Hf2Si3C2Ge3 (R3m)

Hf2Si3C2Ge3 was modelled from Sn2Si3C2Ge3 (R3m; itself made from SiGe by substitution) by replacing Sn by Hf.

Structure relaxed by r2SCAN in the program VASP. Relaxed separately: PBEsol (VASP) and the machine-learned potential PET-OMat-S.

Computing times, on virtual CPUs of a shared Intel Xeon server
Method | k-points | One run
r2SCAN (VASP) | 9×9×9 | 4.2 min on 8 CPUs
PBEsol (VASP) | 9×9×9 | 3.3 min on 4 CPUs
TPSS (VASP) | 9×9×9 | 9.1 min on 6 CPUs
PET-OMat-S | n/a | under 1 s on 1 CPU
One run is the wall time to compute the 10-atom cell from scratch, at fixed geometry with those k-points, plus any analysis of its bands, orbitals and charges, which differs between methods.

The cell's proportions changed by 25% as it relaxed. A machine-learned potential finds that this structure, once disturbed, distorts and gains at least 115 meV per atom. In a related crystal, the density of states at E_F still moved on a denser k-mesh. The formation energy's elemental references include diamond-cubic C. The density of states is a broadened average over interpolated bands, and can be 20% or more from the value at the Fermi level itself.

The crystal is trigonal (R3m). Its primitive cell in POSCAR format:
Hf2Si3C2Ge3
1.0
-3.4374 0 0
1.7187 -2.9769 0
1.7187 0.9923 17.3483
C Si Ge Hf
2 3 3 2
Direct
0.2723 0.6361 0.9084
0.7124 0.8562 0.5686
0.2018 0.6009 0.8026
0.4002 0.2001 0.6002
0.639 0.8195 0.4585
0.4914 0.2457 0.7371
0.923 0.4615 0.3844
0.0718 0.0359 0.1077
0.9688 0.9844 0.9533
0.8194 0.4097 0.2291

Method | Formation energy (eV/atom) | Volume per atom (Å³) | Density of states at E_F (states/eV per atom)
r2SCAN | 0.205 | 17.75 | 0.46
PBEsol | 0.211 | 17.23 | 0.47
PET-OMat-S | 0.216 | 17.85 | n/a

It has no band gap in r2SCAN.

At 0 K, PET-OMat-S finds it unstable, with imaginary vibration at the zone centre (down to 66i cm⁻¹). In r2SCAN it is unstable against its elements.